Relaxed structures: Hf2CN

Films of Hf2CN with (110) faces were cut to different thicknesses. Each has the bulk's composition, and bare surfaces. Indices refer to the conventional cell of the ordered crystal (P4/mmm). On the cubic axes of the simpler crystal in which C and N aren't told apart, (110) is of the type {100}. The in-plane lattice was held at the bulk's, and all atoms relaxed.

The (110) surface of Hf2CN (P4/mmm), 4.6 Å film, relaxed in PBEsol (Quantum ESPRESSO):
8
Lattice="4.5521 0 0 0 4.5546 0 0 0 15.2795" pbc="T T F"
C 2.276 0 6.458
N 0 2.277 6.548
Hf 0 0 6.583
Hf 2.276 2.277 6.585
N 0 0 8.731
Hf 2.276 0 8.695
Hf 0 2.277 8.697
C 2.276 2.277 8.822
